Relaxed structures: SnO2

Superlattices of SnO2 and ZrO2 were built with (001) interfaces. Each has n planes of Sn and then n of Zr, and n was varied. Each stands free: its atoms and lattice relaxed, so the two kinds of layer share one in-plane lattice. The two pure crystals are given unstrained, in the same structure.

SnO2 (P42/mnm), relaxed in MS2 (VASP):
{"group": "P4_2/mnm", "cell": {"a": 4.764, "c": 3.204}, "sites": [["O", "4f", 0.1939, 0.8061, 0.5], ["Sn", "2a", 0, 0, 0]]}

ZrSnO4 (Cmmm), 1 + 1 superlattice, relaxed in r2SCAN (our DFT code):
{"group": "Cmmm", "cell": {"a": 6.799, "b": 6.866, "c": 3.218}, "sites": [["O", "4h", 0.1965, 0, 0.5], ["O", "4i", 0, 0.3076, 0], ["Sn", "2c", 0, 0.5, 0.5], ["Zr", "2a", 0, 0, 0]]}

ZrSnO4 (Cmmm), 1 + 1 superlattice, relaxed in MS2 (VASP):
{"group": "Cmmm", "cell": {"a": 6.801, "b": 6.87, "c": 3.218}, "sites": [["O", "4h", 0.1962, 0, 0.5], ["O", "4i", 0, 0.3073, 0], ["Sn", "2c", 0, 0.5, 0.5], ["Zr", "2a", 0, 0, 0]]}

ZrSnO4 (P-421m), 2 + 2 superlattice, relaxed in r2SCAN (our DFT code):
{"group": "P-42_1m", "cell": {"a": 4.813, "c": 6.479}, "sites": [["O", "4e", 0.1927, 0.6927, 0.8704], ["O", "4e", 0.1971, 0.6971, 0.3769], ["Sn", "2c", 0, 0.5, 0.622], ["Zr", "2c", 0, 0.5, 0.1252]]}

ZrO2 (P42/mnm), relaxed in MS2 (VASP):
{"group": "P4_2/mnm", "cell": {"a": 4.866, "c": 3.255}, "sites": [["O", "4f", 0.1943, 0.8057, 0.5], ["Zr", "2a", 0, 0, 0]]}
